Relaxed structures: ScSi

Biaxial strain was applied to ScSi in the (100) plane. Positive strain is tensile. The atoms and the rest of the lattice relaxed, so that the only stress is the imposed one.

ScSi (Cmcm), relaxed in r2SCAN (VASP):
{"group": "Cmcm", "cell": {"a": 4.002, "b": 9.903, "c": 3.661}, "sites": [["Sc", "4c", 0, 0.1391, 0.75], ["Si", "4c", 0, 0.4194, 0.75]]}

ScSi (Cmcm), relaxed in mBEEF (VASP):
{"group": "Cmcm", "cell": {"a": 4.024, "b": 9.872, "c": 3.635}, "sites": [["Sc", "4c", 0, 0.1392, 0.75], ["Si", "4c", 0, 0.4201, 0.75]]}

ScSi (Cmcm), relaxed in WC (SIESTA):
{"group": "Cmcm", "cell": {"a": 3.959, "b": 9.846, "c": 3.64}, "sites": [["Sc", "4c", 0, 0.1392, 0.75], ["Si", "4c", 0, 0.4181, 0.75]]}

ScSi (Cmcm), +1% biaxial strain in the (100) plane, relaxed in r2SCAN (VASP):
{"group": "Cmcm", "cell": {"a": 3.975, "b": 10.002, "c": 3.698}, "sites": [["Sc", "4c", 0, 0.1395, 0.75], ["Si", "4c", 0, 0.4199, 0.75]]}

ScSi (Cmcm), +1% biaxial strain in the (100) plane, relaxed in PBEsol (ABINIT):
{"group": "Cmcm", "cell": {"a": 3.926, "b": 9.923, "c": 3.672}, "sites": [["Sc", "4c", 0, 0.1394, 0.75], ["Si", "4c", 0, 0.4191, 0.75]]}

ScSi (Cmcm), +1% biaxial strain in the (100) plane, relaxed in mBEEF (VASP):
{"group": "Cmcm", "cell": {"a": 3.99, "b": 9.972, "c": 3.672}, "sites": [["Sc", "4c", 0, 0.1416, 0.75], ["Si", "4c", 0, 0.4212, 0.75]]}

ScSi (Cmcm), +1% biaxial strain in the (100) plane, relaxed in WC (SIESTA):
{"group": "Cmcm", "cell": {"a": 3.932, "b": 9.945, "c": 3.676}, "sites": [["Sc", "4c", 0, 0.1397, 0.75], ["Si", "4c", 0, 0.4186, 0.75]]}

ScSi (Cmcm), +2% biaxial strain in the (100) plane, relaxed in r2SCAN (VASP):
{"group": "Cmcm", "cell": {"a": 3.948, "b": 10.101, "c": 3.734}, "sites": [["Sc", "4c", 0, 0.1398, 0.75], ["Si", "4c", 0, 0.4203, 0.75]]}

ScSi (Cmcm), +2% biaxial strain in the (100) plane, relaxed in PBEsol (ABINIT):
{"group": "Cmcm", "cell": {"a": 3.898, "b": 10.022, "c": 3.708}, "sites": [["Sc", "4c", 0, 0.1398, 0.75], ["Si", "4c", 0, 0.4196, 0.75]]}

ScSi (Cmcm), +2% biaxial strain in the (100) plane, relaxed in mBEEF (VASP):
{"group": "Cmcm", "cell": {"a": 3.964, "b": 10.071, "c": 3.708}, "sites": [["Sc", "4c", 0, 0.1419, 0.75], ["Si", "4c", 0, 0.4215, 0.75]]}

ScSi (Cmcm), +2% biaxial strain in the (100) plane, relaxed in WC (SIESTA):
{"group": "Cmcm", "cell": {"a": 3.904, "b": 10.043, "c": 3.713}, "sites": [["Sc", "4c", 0, 0.1401, 0.75], ["Si", "4c", 0, 0.4191, 0.75]]}

ScSi (Cmcm), +3% biaxial strain in the (100) plane, relaxed in r2SCAN (VASP):
{"group": "Cmcm", "cell": {"a": 3.922, "b": 10.2, "c": 3.771}, "sites": [["Sc", "4c", 0, 0.14, 0.75], ["Si", "4c", 0, 0.4206, 0.75]]}

ScSi (Cmcm), +3% biaxial strain in the (100) plane, relaxed in PBEsol (ABINIT):
{"group": "Cmcm", "cell": {"a": 3.868, "b": 10.12, "c": 3.745}, "sites": [["Sc", "4c", 0, 0.1402, 0.75], ["Si", "4c", 0, 0.42, 0.75]]}

ScSi (Cmcm), +3% biaxial strain in the (100) plane, relaxed in mBEEF (VASP):
{"group": "Cmcm", "cell": {"a": 3.941, "b": 10.169, "c": 3.744}, "sites": [["Sc", "4c", 0, 0.1417, 0.75], ["Si", "4c", 0, 0.4218, 0.75]]}

ScSi (Cmcm), +3% biaxial strain in the (100) plane, relaxed in WC (SIESTA):
{"group": "Cmcm", "cell": {"a": 3.876, "b": 10.142, "c": 3.749}, "sites": [["Sc", "4c", 0, 0.1405, 0.75], ["Si", "4c", 0, 0.4195, 0.75]]}

ScSi (Cmcm), +3% biaxial strain in the (100) plane, other dimensions held, relaxed in r2SCAN (VASP):
{"group": "Cmcm", "cell": {"a": 4.001, "b": 10.2, "c": 3.771}, "sites": [["Sc", "4c", 0, 0.1391, 0.75], ["Si", "4c", 0, 0.4202, 0.75]]}

ScSi (Cmcm), +3% biaxial strain in the (100) plane, other dimensions held, relaxed in PBEsol (ABINIT):
{"group": "Cmcm", "cell": {"a": 3.953, "b": 10.12, "c": 3.745}, "sites": [["Sc", "4c", 0, 0.1391, 0.75], ["Si", "4c", 0, 0.4196, 0.75]]}

ScSi (Cmcm), +3% biaxial strain in the (100) plane, other dimensions held, relaxed in mBEEF (VASP):
{"group": "Cmcm", "cell": {"a": 4.023, "b": 10.169, "c": 3.744}, "sites": [["Sc", "4c", 0, 0.1413, 0.75], ["Si", "4c", 0, 0.4215, 0.75]]}

ScSi (Cmcm), +3% biaxial strain in the (100) plane, other dimensions held, relaxed in WC (SIESTA):
{"group": "Cmcm", "cell": {"a": 3.959, "b": 10.142, "c": 3.749}, "sites": [["Sc", "4c", 0, 0.1394, 0.75], ["Si", "4c", 0, 0.4191, 0.75]]}
